Relaxed structures: AlSCl

In AlSCl, a fraction x of the S atoms was replaced by Se. Every composition used one cell of 12 atoms with 4 of these sites, and the atoms and the lattice relaxed.

AlSCl (P3m1), relaxed in HSE06+D3 (VASP):
{"group": "P3m1", "cell": {"a": 3.624, "c": 6.315}, "sites": [["Al", "1a", 0, 0, 0.0045], ["Cl", "1a", 0, 0, 0.6758], ["S", "1b", "1/3", "2/3", 0.1556]]}

AlSCl (P3m1), relaxed in rev-vdW-DF2 (VASP):
{"group": "P3m1", "cell": {"a": 3.628, "c": 6.115}, "sites": [["Al", "1a", 0, 0, 0.0063], ["Cl", "1a", 0, 0, 0.6638], ["S", "1b", "1/3", "2/3", 0.1659]]}

AlSCl (P3m1), relaxed in r2SCAN+D3(BJ) (VASP):
{"group": "P3m1", "cell": {"a": 3.612, "c": 6.118}, "sites": [["Al", "1a", 0, 0, 0.0066], ["Cl", "1a", 0, 0, 0.667], ["S", "1b", "1/3", "2/3", 0.1624]]}

Al4SeS3Cl4 (P3m1), relaxed in rev-vdW-DF2 (VASP):
{"group": "P3m1", "cell": {"a": 7.333, "c": 6.169}, "sites": [["Al", "1b", "1/3", "2/3", 0.0036], ["Al", "3d", 0.3376, 0.1688, 0.0045], ["Cl", "1b", "1/3", "2/3", 0.6636], ["Cl", "3d", 0.3347, 0.1674, 0.6646], ["S", "3d", 0.0002, 0.5001, 0.1598], ["Se", "1a", 0, 0, 0.1902]]}

Al4SeS3Cl4 (P3m1), relaxed in r2SCAN+D3(BJ) (VASP):
{"group": "P3m1", "cell": {"a": 7.299, "c": 6.172}, "sites": [["Al", "1b", "1/3", "2/3", 0.0037], ["Al", "3d", 0.3376, 0.1688, 0.0048], ["Cl", "1b", "1/3", "2/3", 0.6667], ["Cl", "3d", 0.3343, 0.1672, 0.668], ["S", "3d", 0.0003, 0.5002, 0.1564], ["Se", "1a", 0, 0, 0.1856]]}

Al2SeSCl2 (Pm), relaxed in rev-vdW-DF2 (VASP):
{"group": "Pm", "cell": {"a": 6.207, "b": 3.708, "c": 6.416, "beta": 90.03}, "sites": [["Al", "1a", 0.0026, 0, 0.9952], ["Al", "1b", 0.0021, 0.5, 0.5043], ["Cl", "1a", 0.6646, 0, 0.9992], ["Cl", "1b", 0.664, 0.5, 0.5017], ["S", "1a", 0.1544, 0, 0.6664], ["Se", "1b", 0.1843, 0.5, 0.1667]]}

Al2SeSCl2 (Pm), relaxed in r2SCAN+D3(BJ) (VASP):
{"group": "Pm", "cell": {"a": 6.211, "b": 3.689, "c": 6.385, "beta": 90.01}, "sites": [["Al", "1a", 0.003, 0, 0.9952], ["Al", "1b", 0.0023, 0.5, 0.5044], ["Cl", "1a", 0.6682, 0, 0.9995], ["Cl", "1b", 0.6674, 0.5, 0.5012], ["S", "1a", 0.1512, 0, 0.6663], ["Se", "1b", 0.1799, 0.5, 0.1667]]}

Al4Se3SCl4 (P3m1), relaxed in rev-vdW-DF2 (VASP):
{"group": "P3m1", "cell": {"a": 7.495, "c": 6.235}, "sites": [["Al", "1c", "2/3", "1/3", 0.9993], ["Al", "3d", 0.1691, 0.3382, 0.9995], ["Cl", "1c", "2/3", "1/3", 0.3359], ["Cl", "3d", 0.1673, 0.3345, 0.3363], ["S", "1b", "1/3", "2/3", 0.8504], ["Se", "3d", 0.3332, 0.1666, 0.821]]}

Al4Se3SCl4 (P3m1), relaxed in r2SCAN+D3(BJ) (VASP):
{"group": "P3m1", "cell": {"a": 7.456, "c": 6.242}, "sites": [["Al", "1c", "2/3", "1/3", 0.9989], ["Al", "3d", 0.1691, 0.3382, 0.9991], ["Cl", "1c", "2/3", "1/3", 0.3322], ["Cl", "3d", 0.1671, 0.3342, 0.3326], ["S", "1b", "1/3", "2/3", 0.8536], ["Se", "3d", 0.3332, 0.1666, 0.8254]]}

AlSeCl (P3m1), relaxed in HSE06+D3 (VASP):
{"group": "P3m1", "cell": {"a": 3.782, "c": 6.457}, "sites": [["Al", "1a", 0, 0, 0.0023], ["Cl", "1a", 0, 0, 0.3245], ["Se", "1b", "1/3", "2/3", 0.8372]]}

AlSeCl (P3m1), relaxed in rev-vdW-DF2 (VASP):
{"group": "P3m1", "cell": {"a": 3.79, "c": 6.256}, "sites": [["Al", "1a", 0, 0, 0.9989], ["Cl", "1a", 0, 0, 0.663], ["Se", "1b", "1/3", "2/3", 0.1741]]}

AlSeCl (P3m1), relaxed in r2SCAN+D3(BJ) (VASP):
{"group": "P3m1", "cell": {"a": 3.769, "c": 6.265}, "sites": [["Al", "1a", 0, 0, 0.0006], ["Cl", "1a", 0, 0, 0.3331], ["Se", "1b", "1/3", "2/3", 0.8302]]}
